Relaxed structures: Ti5RuFe4

Films of Ti5RuFe4 with (110) faces were cut to different thicknesses. Each has the bulk's composition, and bare surfaces. The in-plane lattice was held at the bulk's, and all atoms relaxed.

The (110) surface of Ti5RuFe4 (P4/mmm), 4.2 Å film, relaxed in PBEsol:
20
Lattice="14.7012 0 0 0 4.1685 0 0 0 15.0843" pbc="T T F"
Ti 0 2.084 6.519
Ti 2.922 2.084 6.517
Ti 5.822 2.084 6.5
Ti 8.879 2.084 6.5
Ti 11.78 2.084 6.517
Ru 7.351 0 6.582
Fe 1.46 0 6.737
Fe 4.372 0 6.717
Fe 10.329 0 6.717
Fe 13.241 0 6.737
Fe 1.46 2.084 8.347
Fe 13.241 2.084 8.347
Fe 4.372 2.084 8.367
Fe 10.329 2.084 8.367
Ru 7.351 2.084 8.503
Ti 0 0 8.565
Ti 2.922 0 8.567
Ti 5.822 0 8.584
Ti 8.879 0 8.584
Ti 11.78 0 8.567

The (110) surface of Ti5RuFe4 (P4/mmm), 4.2 Å film, relaxed in r2SCAN:
20
Lattice="14.8136 0 0 0 4.1979 0 0 0 15.0843" pbc="T T F"
Ti 0 2.099 6.519
Ti 2.945 2.099 6.514
Ti 5.868 2.099 6.498
Ti 8.946 2.099 6.498
Ti 11.869 2.099 6.514
Ru 7.407 0 6.571
Fe 1.472 0 6.732
Fe 4.407 0 6.713
Fe 10.407 0 6.713
Fe 13.342 0 6.732
Fe 1.472 2.099 8.353
Fe 4.407 2.099 8.372
Fe 10.407 2.099 8.372
Fe 13.342 2.099 8.353
Ru 7.407 2.099 8.513
Ti 0 0 8.566
Ti 2.945 0 8.57
Ti 5.868 0 8.586
Ti 8.946 0 8.586
Ti 11.869 0 8.57

The (110) surface of Ti5RuFe4 (P4/mmm), 6.3 Å film, spin-polarized, relaxed in PBEsol:
30
Lattice="14.7012 0 0 0 4.1685 0 0 0 17.1685" pbc="T T F"
Ti 5.814 2.084 6.448
Ti 8.888 2.084 6.448
Ru 7.351 0 6.531
Ti 0 2.084 6.507
Ti 2.91 2.084 6.509
Ti 11.792 2.084 6.509
Fe 1.445 0 6.645
Fe 13.256 0 6.645
Fe 4.353 0 6.651
Fe 10.348 0 6.651
Ti 0 0 8.584
Ti 2.921 0 8.584
Ti 5.813 0 8.584
Ti 8.888 0 8.584
Ti 11.78 0 8.584
Fe 1.46 2.084 8.584
Fe 4.379 2.084 8.584
Ru 7.351 2.084 8.584
Fe 10.322 2.084 8.584
Fe 13.241 2.084 8.584
Fe 1.445 0 10.524
Fe 4.353 0 10.518
Fe 10.348 0 10.518
Fe 13.256 0 10.524
Ru 7.351 0 10.637
Ti 0 2.084 10.662
Ti 2.91 2.084 10.66
Ti 5.814 2.084 10.72
Ti 8.888 2.084 10.72
Ti 11.792 2.084 10.66

The (110) surface of Ti5RuFe4 (P4/mmm), 6.3 Å film, spin-polarized, relaxed in r2SCAN (doubtful):
30
Lattice="14.8136 0 0 0 4.1979 0 0 0 17.1685" pbc="T T F"
Ti 0 2.099 6.407
Ti 2.971 2.099 6.4
Ti 5.92 2.099 6.373
Ti 8.893 2.099 6.373
Ti 11.843 2.099 6.4
Fe 1.48 0 6.505
Fe 4.41 0 6.49
Ru 7.407 0 6.503
Fe 10.403 0 6.49
Fe 13.334 0 6.505
Ti 0 0 8.584
Ti 2.951 0 8.584
Ti 5.889 0 8.584
Ti 8.924 0 8.584
Ti 11.862 0 8.584
Fe 1.475 2.099 8.584
Fe 4.428 2.099 8.584
Ru 7.407 2.099 8.584
Fe 10.386 2.099 8.584
Fe 13.338 2.099 8.584
Fe 1.48 0 10.663
Fe 4.41 0 10.678
Ru 7.407 0 10.666
Fe 10.403 0 10.678
Fe 13.334 0 10.663
Ti 0 2.099 10.762
Ti 2.971 2.099 10.768
Ti 5.92 2.099 10.795
Ti 8.893 2.099 10.795
Ti 11.843 2.099 10.768

The (110) surface of Ti5RuFe4 (P4/mmm), 8.3 Å film, relaxed in PBEsol:
40
Lattice="14.7012 0 0 0 4.1685 0 0 0 19.2528" pbc="T T F"
Ti 5.805 2.084 6.448
Ti 8.897 2.084 6.448
Ru 7.351 0 6.514
Ti 0 2.084 6.546
Ti 2.903 2.084 6.535
Ti 11.798 2.084 6.535
Fe 1.454 0 6.714
Fe 4.364 0 6.692
Fe 10.337 0 6.692
Fe 13.247 0 6.714
Ti 5.799 0 8.548
Ti 8.902 0 8.548
Ti 0 0 8.588
Ti 2.907 0 8.587
Ti 11.794 0 8.587
Fe 1.458 2.084 8.582
Fe 4.372 2.084 8.573
Ru 7.351 2.084 8.561
Fe 10.329 2.084 8.573
Fe 13.243 2.084 8.582
Fe 1.458 0 10.67
Fe 4.372 0 10.68
Ru 7.351 0 10.692
Fe 10.329 0 10.68
Fe 13.243 0 10.67
Ti 0 2.084 10.665
Ti 2.907 2.084 10.666
Ti 5.799 2.084 10.705
Ti 8.902 2.084 10.705
Ti 11.794 2.084 10.666
Fe 1.454 2.084 12.539
Fe 13.247 2.084 12.539
Fe 4.364 2.084 12.561
Fe 10.337 2.084 12.561
Ti 0 0 12.707
Ti 2.903 0 12.718
Ti 11.798 0 12.718
Ru 7.351 2.084 12.739
Ti 5.805 0 12.805
Ti 8.897 0 12.805

The (110) surface of Ti5RuFe4 (P4/mmm), 8.3 Å film, relaxed in r2SCAN:
40
Lattice="14.8136 0 0 0 4.1979 0 0 0 19.2528" pbc="T T F"
Ti 5.851 2.099 6.427
Ti 8.963 2.099 6.427
Ru 7.407 0 6.491
Ti 0 2.099 6.521
Ti 2.931 2.099 6.503
Ti 11.883 2.099 6.503
Fe 1.465 0 6.694
Fe 4.398 0 6.675
Fe 10.415 0 6.675
Fe 13.348 0 6.694
Ti 5.845 0 8.543
Ti 8.968 0 8.543
Ti 0 0 8.58
Ti 2.931 0 8.579
Ti 11.883 0 8.579
Fe 1.47 2.099 8.576
Fe 4.407 2.099 8.568
Ru 7.407 2.099 8.555
Fe 10.406 2.099 8.568
Fe 13.344 2.099 8.576
Fe 1.47 0 10.677
Fe 4.407 0 10.685
Ru 7.407 0 10.698
Fe 10.406 0 10.685
Fe 13.344 0 10.677
Ti 0 2.099 10.672
Ti 2.931 2.099 10.674
Ti 5.845 2.099 10.71
Ti 8.968 2.099 10.71
Ti 11.883 2.099 10.674
Fe 1.465 2.099 12.559
Fe 4.398 2.099 12.578
Fe 10.415 2.099 12.578
Fe 13.348 2.099 12.559
Ti 0 0 12.732
Ti 2.931 0 12.75
Ti 11.883 0 12.75
Ti 5.851 0 12.826
Ti 8.963 0 12.826
Ru 7.407 2.099 12.761
